K3NaSe4O10 (Pm)

This crystal was modelled from K2S2O5 (P21/m) by replacing 25% of the K by Na in an ordered pattern, then replacing S by Se.

How was it computed?
The geometry is from r2SCAN (our DFT code, 500 eV cutoff) under symmetry constraints. Single-point runs followed with the hybrid HSE06 (our DFT code).

Computing times, on virtual CPUs of a shared AMD EPYC server
Method | k-points | One run
r2SCAN (our DFT code) | 3×4×3 | 85 s on 1 CPU
HSE06 (our DFT code) | 2×2×2 | 68 s on 1 CPU
DSH (VASP) | 2×2×2 | not given
One run is the wall time to compute the 18-atom cell from scratch, at fixed geometry with those k-points, plus any analysis of its bands, orbitals and charges, which differs between methods. One run of DSH (VASP) leaves out the run for its permittivity.

A machine-learned potential finds that this structure, once disturbed, distorts and gains at least 46 meV per atom.

Where are the atoms?
The crystal is monoclinic (Pm). Its primitive cell in POSCAR format:
K3NaSe4O10
1.0
7.3052 0 -0.2081
0 6.1203 0
-1.8329 0 7.3675
O Se Na K
10 4 1 3
Direct
0.1314 0.75 0.5384
0.8678 0.25 0.462
0.1452 0.5286 0.8513
0.8789 0.4725 0.158
0.8789 0.0275 0.158
0.1452 0.9714 0.8513
0.3817 0.0332 0.2697
0.5976 0.9663 0.7148
0.5976 0.5337 0.7148
0.3817 0.4668 0.2697
0.2163 0.75 0.7645
0.7945 0.25 0.2357
0.5874 0.75 0.8421
0.4001 0.25 0.1461
0.1266 0.75 0.2141
0.875 0.25 0.8174
0.7208 0.75 0.4279
0.2731 0.25 0.5642

What does the calculation predict?
Property | Method and value
Band gap (eV) | r2SCAN gives 2.17, HSE06 gives 2.93
Formation energy (eV/atom) | r2SCAN gives −1.240
Volume per atom (Å³) | r2SCAN gives 18.17
Mean electronic permittivity | r2SCAN gives 2.88

In r2SCAN the gap is nearly direct; the valence edge is mainly O p; the conduction edge is mainly Se p and O p. The hybrid DSH in the program VASP disagrees on the band gap, giving 4.67 eV.

What is known of its stability?
At 0 K, r2SCAN finds it unstable, with imaginary vibration at the zone centre (down to 85i cm⁻¹).